Relaxed structures: TiPtS2Se2

In TiPtS2Se2, one Pt atom in 4 was replaced by Fe, Ga or Sb. All runs used one cell of 24 atoms, in which the atoms and the lattice relaxed.

TiPtS2Se2 (P-3m1), relaxed in rev-vdW-DF2 (VASP):
{"group": "P-3m1", "cell": {"a": 3.552, "c": 10.99}, "sites": [["Pt", "1a", 0, 0, 0], ["S", "2d", "1/3", "2/3", 0.887], ["Se", "2d", "1/3", "2/3", 0.3602], ["Ti", "1b", 0, 0, 0.5]]}

Fe substituting for Pt in TiPtS2Se2 (P-3m1), 1 in 4, spin-polarized, relaxed in rev-vdW-DF2 (VASP):
{"group": "P-3m1", "cell": {"a": 7.045, "c": 10.845}, "sites": [["Fe", "1a", 0, 0, 0], ["Pt", "3e", 0, 0.5, 0], ["S", "2d", "1/3", "2/3", 0.8856], ["S", "6i", 0.1596, 0.3192, 0.1114], ["Se", "2d", "1/3", "2/3", 0.3575], ["Se", "6i", 0.1665, 0.333, 0.6423], ["Ti", "1b", 0, 0, 0.5], ["Ti", "3f", 0, 0.5, 0.5]]}

Ga substituting for Pt in TiPtS2Se2 (P-3m1), 1 in 4, relaxed in rev-vdW-DF2 (VASP):
{"group": "P-3m1", "cell": {"a": 7.092, "c": 10.929}, "sites": [["Ga", "1a", 0, 0, 0], ["Pt", "3e", 0, 0.5, 0], ["S", "2d", "1/3", "2/3", 0.8874], ["S", "6i", 0.1706, 0.3413, 0.1174], ["Se", "2d", "1/3", "2/3", 0.3611], ["Se", "6i", 0.1664, 0.3328, 0.6406], ["Ti", "1b", 0, 0, 0.5], ["Ti", "3f", 0, 0.5, 0.5]]}

Sb substituting for Pt in TiPtS2Se2 (P-3m1), 1 in 4, relaxed in rev-vdW-DF2 (VASP):
{"group": "P-3m1", "cell": {"a": 7.129, "c": 11.151}, "sites": [["Pt", "3e", 0, 0.5, 0], ["S", "2d", "1/3", "2/3", 0.8861], ["S", "6i", 0.1772, 0.3543, 0.12], ["Sb", "1a", 0, 0, 0], ["Se", "2d", "1/3", "2/3", 0.3643], ["Se", "6i", 0.1665, 0.333, 0.6381], ["Ti", "1b", 0, 0, 0.5], ["Ti", "3f", 0, 0.5, 0.5]]}
